Relaxed structures: Fe5Ir

In Fe5Ir, every Fe atom was replaced by Mn or Co. Each began in the structure of Fe5Ir, and the atoms and the lattice relaxed within its symmetry.

Fe5Ir (C2/m), spin-polarized, relaxed in PBEsol:
{"group": "C2/m", "cell": {"a": 9.083, "b": 2.841, "c": 5.732, "beta": 108.2}, "sites": [["Fe", "2a", 0, 0, 0], ["Fe", "4i", 0.1694, 0.5, 0.8427], ["Fe", "4i", 0.1715, 0.5, 0.3274], ["Ir", "2c", 0, 0, 0.5]]}

Co5Ir (C2/m), spin-polarized, relaxed in PBEsol:
{"group": "C2/m", "cell": {"a": 10.768, "b": 2.532, "c": 5.037, "beta": 103.39}, "sites": [["Co", "2a", 0, 0, 0], ["Co", "4i", 0.1696, 0.5, 0.8425], ["Co", "4i", 0.171, 0.5, 0.3281], ["Ir", "2c", 0, 0, 0.5]]}

Co5Ir (C2/m), spin-polarized, relaxed in r2SCAN (doubtful):
{"group": "C2/m", "cell": {"a": 10.802, "b": 2.603, "c": 5.118, "beta": 103.66}, "sites": [["Co", "2a", 0, 0, 0], ["Co", "4i", 0.169, 0.5, 0.8415], ["Co", "4i", 0.1705, 0.5, 0.3278], ["Ir", "2c", 0, 0, 0.5]]}

Co5Ir (C2/m), spin-polarized, relaxed in HSE06 (doubtful):
{"group": "C2/m", "cell": {"a": 10.886, "b": 2.696, "c": 5.262, "beta": 105.34}, "sites": [["Co", "2a", 0, 0, 0], ["Co", "4i", 0.168, 0.5, 0.3333], ["Co", "4i", 0.171, 0.5, 0.8436], ["Ir", "2c", 0, 0, 0.5]]}
